Ga3B5N7As (R3m)

The starting structure is that of BN (F-43m), with 3/8 of the B replaced by Ga and 1/8 of the N replaced by As in one ordered arrangement.

Method
The geometry is from r2SCAN+D3(BJ) (our DFT code, 500 eV cutoff) under symmetry constraints. Values from rVV10 (our DFT code) follow a separate relaxation.

Computing times, on virtual CPUs of a shared AMD EPYC server
Method | k-points | One run
r2SCAN+D3(BJ) (our DFT code) | 12×12×12 | 2.5 min on 6 CPUs
r2SCAN+D3(BJ) (VASP) | 12×12×12 | not given
rVV10 (our DFT code) | 12×12×12 | 94 s on 4 CPUs
r2SCAN (our DFT code) | 12×12×12 | 3.7 min on 1 CPU
MS0 (VASP) | 12×12×12 | not given
HSE06+D3(BJ) (our DFT code) | 11×11×11 | 2.9 min on 16 CPUs
One run is the wall time to compute the 16-atom cell from scratch, at fixed geometry with those k-points, plus any analysis of its bands, orbitals and charges, which differs between methods.

The density of states is a broadened average over interpolated bands, and can be 20% or more from the value at the Fermi level itself.

Structure
The crystal is trigonal (R3m). Its primitive cell in extended XYZ format, in Å:
16
Lattice="-2.7372 0 0 1.3686 -2.3705 0 1.3686 0.7902 21.9027" pbc="T T T"
B 0 -1.58 5.46
B 0 0 7.521
B -1.369 -0.79 9.586
B 0 0 17.714
B 1.369 -0.79 19.765
N -1.369 -0.79 1.193
N 0 -1.58 3.95
N 0 0 5.982
N -1.369 -0.79 8.038
N 0 -1.58 10.079
N 1.369 -0.79 18.215
N 0 -1.58 20.266
Ga 0 0 0.304
Ga -1.369 -0.79 3.077
Ga 0 -1.58 12.064
As 0 0 15.58

Properties
Method | Formation energy (eV/atom) | Density of states within 0.4 eV of E_F (states/eV per atom)
r2SCAN+D3(BJ) | −0.608 | 0.06
rVV10 | −0.476 | 0.07